Computed properties of Cd4Pt2InAl (P-6m2)

This crystal was built from Mg4Pt2InAl (P-6m2) by replacing Mg by Cd.

r2SCAN: meta-GGA DFT (our DFT code), gave the structure
HSE06: hybrid DFT (our DFT code), relaxed for itself
PBEsol: plane-wave DFT (our DFT code), relaxed for itself
PET-OMAD-S: machine-learned potential, relaxed for itself

Computing times, on virtual CPUs of a shared AMD EPYC server
Method | k-points | One run
r2SCAN (our DFT code) | 9×9×4 | 85 s on 1 CPU
r2SCAN (GPAW) | 9×9×4 | not given
PBEsol (our DFT code) | 9×9×4 | 52 s on 1 CPU
r2SCAN+SOC (our DFT code) | 9×9×4 | 88 s on 2 CPUs
HSE06 (our DFT code) | 7×7×3 | 75 s on 4 CPUs
PET-OMAD-S | n/a | under 1 s on 1 CPU
One run is the wall time to compute the 8-atom cell from scratch, at fixed geometry with those k-points, plus any analysis of its bands, orbitals and charges, which differs between methods.

HSE06 tends to make a metal's bands too wide and its moments too large, so a GGA is often nearer to measurement. The density of states is a broadened average over interpolated bands, and can be 20% or more from the value at the Fermi level itself.

The crystal is hexagonal (P-6m2). Its primitive cell in extended XYZ format, in Å:
8
Lattice="4.5214 0 0 -2.2607 3.9156 0 0 0 8.7796" pbc="T T T"
Cd 0 0 2.894
Cd 0 0 5.885
Cd 0 2.61 1.57
Cd 0 2.61 7.21
Al 2.261 1.305 4.39
In 2.261 1.305 0
Pt 0 0 0
Pt 0 2.61 4.39

Property | r2SCAN | HSE06 | PBEsol | PET-OMAD-S
Formation energy (eV/atom) | −0.407 | −0.461 | −0.351 | −0.348
Volume per atom (Å³) | 19.43 | 19.49 | 19.02 | 19.00
Bulk modulus (GPa) | n/a | 105 | 112 | 110
Density of states at E_F (states/eV per atom) | 0.21 | 0.20 | 0.21 | n/a
Shear modulus (GPa) | n/a | n/a | 43 | 38
Debye temperature from elasticity (K) | n/a | n/a | 249 | 236
Highest phonon at Γ (cm⁻¹) | n/a | 245 | 256 | 256

It has no band gap in r2SCAN. It has none in HSE06 either.

At 0 K, PBEsol finds an imaginary vibration in a supercell of 144 atoms, which may only come from too few k-points, though HSE06 finds no imaginary vibration at the zone centre.